Relaxed structures: Ga2SnI6

In Ga2SnI6, a fraction x of the Ga atoms was replaced by Al. Every composition used one cell of 9 atoms with 2 of these sites, and the atoms and the lattice relaxed.

Ga2SnI6 (R3), relaxed in PBEsol+D3(BJ) (SIESTA):
{"group": "R3", "cell": {"a": 7.07, "c": 21.925}, "sites": [["Ga", "3a", 0, 0, 0.1029], ["Ga", "3a", 0, 0, 0.9943], ["I", "9b", 0.0183, 0.3447, 0.2857], ["I", "9b", 0.0194, 0.6741, 0.4769], ["Sn", "3a", 0, 0, 0.381]]}

AlGaSnI6 (R3), relaxed in rVV10 (our DFT code):
{"group": "R3", "cell": {"a": 7.403, "c": 23.017}, "sites": [["Al", "3a", 0, 0, 0.9875], ["Ga", "3a", 0, 0, 0.0947], ["I", "9b", 0.0058, 0.6682, 0.475], ["I", "9b", 0.0061, 0.3394, 0.2895], ["Sn", "3a", 0, 0, 0.3904]]}

AlGaSnI6 (R3), relaxed in SCAN+rVV10 (VASP):
{"group": "R3", "cell": {"a": 7.37, "c": 23.309}, "sites": [["Al", "3a", 0, 0, 0.0122], ["Ga", "3a", 0, 0, 0.9077], ["I", "9b", 0.0021, 0.3339, 0.0425], ["I", "9b", 0.0067, 0.6731, 0.5263], ["Sn", "3a", 0, 0, 0.6076]]}

AlGaSnI6 (R3), relaxed in PBEsol+D3(BJ) (SIESTA):
{"group": "R3", "cell": {"a": 7.075, "c": 22.077}, "sites": [["Al", "3a", 0, 0, 0.988], ["Ga", "3a", 0, 0, 0.0979], ["I", "9b", 0.0172, 0.6721, 0.4777], ["I", "9b", 0.0177, 0.3422, 0.2866], ["Sn", "3a", 0, 0, 0.3874]]}

Al2SnI6 (R3), relaxed in rVV10 (our DFT code):
{"group": "R3", "cell": {"a": 7.379, "c": 23.166}, "sites": [["Al", "3a", 0, 0, 0.0055], ["Al", "3a", 0, 0, 0.8977], ["I", "9b", 0.0005, 0.3295, 0.3781], ["I", "9b", 0.0021, 0.6713, 0.1925], ["Sn", "3a", 0, 0, 0.6189]]}

Al2SnI6 (R3), relaxed in PBEsol+D3(BJ) (SIESTA):
{"group": "R3", "cell": {"a": 7.061, "c": 22.327}, "sites": [["Al", "3a", 0, 0, 0.1042], ["Al", "3a", 0, 0, 0.9931], ["I", "9b", 0.0154, 0.3408, 0.2855], ["I", "9b", 0.0173, 0.6757, 0.4771], ["Sn", "3a", 0, 0, 0.3811]]}
